Crystal record: ZrTiC2 (Pmmn)

This crystal was derived from ZrTiGe2 (Pmm2; itself made from TiSi by substitution) by replacing Ge by C.

How was it computed?
Structure relaxed by PBEsol in the program Quantum ESPRESSO. Relaxed separately: the machine-learned potential PET-OMAD-S and PBE (VASP).

Computing times, on virtual CPUs of a shared server
Method | k-points | One run
PBEsol (Quantum ESPRESSO) | 11×6×8 | 2 min on 4 CPUs
PBE (VASP) | 11×6×8 | not given
SCAN (VASP) | 11×6×8 | not given
PET-OMAD-S | n/a | under 1 s on 1 CPU
One run is the wall time to compute the 8-atom cell from scratch, at fixed geometry with those k-points, plus any analysis of its bands, orbitals and charges, which differs between methods.

The cell's proportions changed by 81% as it relaxed. The density of states is a broadened average over interpolated bands, and can be 20% or more from the value at the Fermi level itself. The formation energy's elemental references include diamond-cubic C.

Where are the atoms?
The crystal is orthorhombic (Pmmn). Its primitive cell in POSCAR format:
ZrTiC2
1.0
3.2739 0 0
0 4.8209 0
0 0 5.6842
Ti C Zr
2 4 2
Direct
0.5 0.5 0.7305
0 0 0.871
0 0.7202 0.5646
0 0.2798 0.5646
0.5 0.2202 0.0369
0.5 0.7798 0.0369
0 0.5 0.2011
0.5 0 0.4004

What is known of its stability?
At 0 K, PET-OMAD-S finds no imaginary vibration in a supercell of 32 atoms.

What does the calculation predict?
Formation energy (eV/atom): PBEsol gives −0.742, PET-OMAD-S gives −0.790, PBE gives −0.702
Volume per atom (Å³): PBEsol gives 11.21, PET-OMAD-S gives 11.12, PBE gives 11.57
Bulk modulus (GPa): PET-OMAD-S gives 220
Density of states at E_F (states/eV per atom): PBEsol gives 0.14, PBE gives 0.16

It has no band gap in PBEsol, and the states at the Fermi level are mainly Ti d and Zr d.